Relaxed structures: TiRu

In TiRu, one Ru atom in 16 was replaced by As, Nb or Hf. All runs used one cell of 32 atoms, in which the atoms and the lattice relaxed.

TiRu (Pm-3m), relaxed in HSE12s:
{"group": "Pm-3m", "cell": {"a": 3.049}, "sites": [["Ru", "1b", 0.5, 0.5, 0.5], ["Ti", "1a", 0, 0, 0]]}

As substituting for Ru in TiRu (Pm-3m), 1 in 16, relaxed in r2SCAN:
{"group": "Fm-3m", "cell": {"a": 12.284}, "sites": [["As", "4a", 0, 0, 0], ["Ru", "4b", 0, 0, 0.5], ["Ru", "8c", 0.25, 0.25, 0.25], ["Ru", "24d", 0, 0.25, 0.25], ["Ru", "24e", 0, 0, 0.2506], ["Ti", "32f", 0.1247, 0.1247, 0.3753], ["Ti", "32f", 0.1269, 0.1269, 0.1269]]}

As substituting for Ru in TiRu (Pm-3m), 1 in 16, relaxed in PBEsol:
{"group": "Fm-3m", "cell": {"a": 12.205}, "sites": [["As", "4a", 0, 0, 0], ["Ru", "4b", 0, 0, 0.5], ["Ru", "8c", 0.25, 0.25, 0.25], ["Ru", "24d", 0, 0.25, 0.25], ["Ru", "24e", 0, 0, 0.2506], ["Ti", "32f", 0.1247, 0.1247, 0.3753], ["Ti", "32f", 0.1268, 0.1268, 0.1268]]}

As substituting for Ru in TiRu (Pm-3m), 1 in 16, relaxed in HSE06:
{"group": "Fm-3m", "cell": {"a": 12.234}, "sites": [["As", "4a", 0, 0, 0], ["Ru", "4b", 0, 0, 0.5], ["Ru", "8c", 0.25, 0.25, 0.25], ["Ru", "24d", 0, 0.25, 0.25], ["Ru", "24e", 0, 0, 0.2501], ["Ti", "32f", 0.1248, 0.1248, 0.3752], ["Ti", "32f", 0.1271, 0.1271, 0.1271]]}

As substituting for Ru in TiRu (Pm-3m), 1 in 16, relaxed in HSE12s:
{"group": "Fm-3m", "cell": {"a": 12.208}, "sites": [["As", "4a", 0, 0, 0], ["Ru", "4b", 0, 0, 0.5], ["Ru", "8c", 0.25, 0.25, 0.25], ["Ru", "24d", 0, 0.25, 0.25], ["Ru", "24e", 0, 0, 0.25], ["Ti", "32f", 0.1248, 0.1248, 0.3752], ["Ti", "32f", 0.1271, 0.1271, 0.1271]]}

Nb substituting for Ru in TiRu (Pm-3m), 1 in 16, relaxed in r2SCAN:
{"group": "Fm-3m", "cell": {"a": 12.304}, "sites": [["Nb", "4a", 0, 0, 0], ["Ru", "4b", 0, 0, 0.5], ["Ru", "8c", 0.25, 0.25, 0.25], ["Ru", "24d", 0, 0.25, 0.25], ["Ru", "24e", 0, 0, 0.2528], ["Ti", "32f", 0.1246, 0.1246, 0.3754], ["Ti", "32f", 0.1257, 0.1257, 0.1257]]}

Nb substituting for Ru in TiRu (Pm-3m), 1 in 16, relaxed in PBEsol:
{"group": "Fm-3m", "cell": {"a": 12.22}, "sites": [["Nb", "4a", 0, 0, 0], ["Ru", "4b", 0, 0, 0.5], ["Ru", "8c", 0.25, 0.25, 0.25], ["Ru", "24d", 0, 0.25, 0.25], ["Ru", "24e", 0, 0, 0.2526], ["Ti", "32f", 0.1246, 0.1246, 0.3754], ["Ti", "32f", 0.1257, 0.1257, 0.1257]]}

Nb substituting for Ru in TiRu (Pm-3m), 1 in 16, relaxed in HSE06:
{"group": "Fm-3m", "cell": {"a": 12.259}, "sites": [["Nb", "4a", 0, 0, 0], ["Ru", "4b", 0, 0, 0.5], ["Ru", "8c", 0.25, 0.25, 0.25], ["Ru", "24d", 0, 0.25, 0.25], ["Ru", "24e", 0, 0, 0.2532], ["Ti", "32f", 0.1246, 0.1246, 0.3754], ["Ti", "32f", 0.1255, 0.1255, 0.1255]]}

Nb substituting for Ru in TiRu (Pm-3m), 1 in 16, relaxed in HSE12s:
{"group": "Fm-3m", "cell": {"a": 12.237}, "sites": [["Nb", "4a", 0, 0, 0], ["Ru", "4b", 0, 0, 0.5], ["Ru", "8c", 0.25, 0.25, 0.25], ["Ru", "24d", 0, 0.25, 0.25], ["Ru", "24e", 0, 0, 0.2532], ["Ti", "32f", 0.1246, 0.1246, 0.3754], ["Ti", "32f", 0.1256, 0.1256, 0.1256]]}

Hf substituting for Ru in TiRu (Pm-3m), 1 in 16, relaxed in r2SCAN:
{"group": "Fm-3m", "cell": {"a": 12.338}, "sites": [["Hf", "4a", 0, 0, 0], ["Ru", "4b", 0, 0, 0.5], ["Ru", "8c", 0.25, 0.25, 0.25], ["Ru", "24d", 0, 0.25, 0.25], ["Ru", "24e", 0, 0, 0.2507], ["Ti", "32f", 0.1237, 0.1237, 0.3763], ["Ti", "32f", 0.1285, 0.1285, 0.1285]]}

Hf substituting for Ru in TiRu (Pm-3m), 1 in 16, relaxed in PBEsol:
{"group": "Fm-3m", "cell": {"a": 12.251}, "sites": [["Hf", "4a", 0, 0, 0], ["Ru", "4b", 0, 0, 0.5], ["Ru", "8c", 0.25, 0.25, 0.25], ["Ru", "24d", 0, 0.25, 0.25], ["Ru", "24e", 0, 0, 0.2512], ["Ti", "32f", 0.1238, 0.1238, 0.3762], ["Ti", "32f", 0.1282, 0.1282, 0.1282]]}

Hf substituting for Ru in TiRu (Pm-3m), 1 in 16, relaxed in HSE06:
{"group": "Fm-3m", "cell": {"a": 12.298}, "sites": [["Hf", "4a", 0, 0, 0], ["Ru", "4b", 0, 0, 0.5], ["Ru", "8c", 0.25, 0.25, 0.25], ["Ru", "24d", 0, 0.25, 0.25], ["Ru", "24e", 0, 0, 0.2509], ["Ti", "32f", 0.1236, 0.1236, 0.3764], ["Ti", "32f", 0.1288, 0.1288, 0.1288]]}

Hf substituting for Ru in TiRu (Pm-3m), 1 in 16, relaxed in HSE12s:
{"group": "Fm-3m", "cell": {"a": 12.276}, "sites": [["Hf", "4a", 0, 0, 0], ["Ru", "4b", 0, 0, 0.5], ["Ru", "8c", 0.25, 0.25, 0.25], ["Ru", "24d", 0, 0.25, 0.25], ["Ru", "24e", 0, 0, 0.2511], ["Ti", "32f", 0.1236, 0.1236, 0.3764], ["Ti", "32f", 0.1288, 0.1288, 0.1288]]}
